Crystal record: Hf6TaCr3B8 (P6/mmm)

The starting structure is that of Ta7Fe3B8 (P6/mmm), with Fe replaced by Cr, and the Ta on one of its sites replaced by Hf.

Method
VASP relaxed the atoms and the lattice in PBE, with PBE PAW potentials (B, Cr_pv, Hf_pv, Ta_pv), a 520 eV cutoff, Gaussian smearing of 0.1 eV and 4×4×8 k-points along the computed cell's own vectors. The spins are collinear and spin–orbit coupling is left out, so no moment has an orbital part. An atom's moment is the part within a sphere round it, so the atoms' moments needn't add up to the cell's.

Computing times, on virtual CPUs of a shared server
Method | k-points | Work | Runs | Total CPU time
PBE (VASP) | 4×4×8 | 1 cell of 18 atoms, relaxed | 4 | 89 min
A total includes any relaxation, mostly from another method's geometry, and further runs for band edges, spin states, other properties or references, whose cells and meshes can differ.

The PBE formation energy is against the pure elements, each relaxed by the same method, and has no fitted corrections. In a test on known compounds, such values lay typically 0.05 eV per atom from measured enthalpies, and over 0.18 in one case of ten. It doesn't show whether the crystal is stable against other compounds.

Structure
The crystal is hexagonal (P6/mmm). Its 18-atom cell in JSON:
{"lattice_angstrom": [[8.6527, 0.0, 0.0], [-4.3263, 7.4934, 0.0], [0.0, 0.0, 3.3441]], "species": ["B", "B", "B", "B", "B", "B", "B", "B", "Cr", "Cr", "Cr", "Hf", "Hf", "Hf", "Hf", "Hf", "Hf", "Ta"], "fractional": [[0.3333, 0.6667, 0.5], [0.6667, 0.3333, 0.5], [0.2092, 0.0, 0.5], [0.2092, 0.2092, 0.5], [0.0, 0.2092, 0.5], [0.7908, 0.0, 0.5], [0.7908, 0.7908, 0.5], [0.0, 0.7908, 0.5], [0.5, 0.0, 0.5], [0.5, 0.5, 0.5], [0.0, 0.5, 0.5], [0.2111, 0.4222, 0.0], [0.7889, 0.2111, 0.0], [0.5778, 0.7889, 0.0], [0.7889, 0.5778, 0.0], [0.2111, 0.7889, 0.0], [0.4222, 0.2111, 0.0], [0.0, 0.0, 0.0]]}

Spin moments in μB, in the same order of atoms:
PBE: −0.02 −0.02 0.00 0.00 0.00 0.00 0.00 0.00 0.48 0.48 0.48 −0.02 −0.02 −0.02 −0.02 −0.02 −0.02 −0.01

Results
Net spin moment of the 18-atom cell: PBE gives 1.25 μB
Formation energy: PBE gives −0.637 eV/atom
Volume: PBE gives 12.05 Å³ per atom

In PBE the state given has parallel spins, and no gap or one of under 0.1 eV. Its spins started with sizes of 3 μB on Cr. The crystal was first relaxed from a start with parallel spins, and one other pattern of signs was then tried at that geometry. That ended with much the same moments as the first. An order that wasn't tried may lie lower. The relaxation kept the symmetry of the atoms and their starting spins. Any distortions of under 0.02 Å were then averaged out.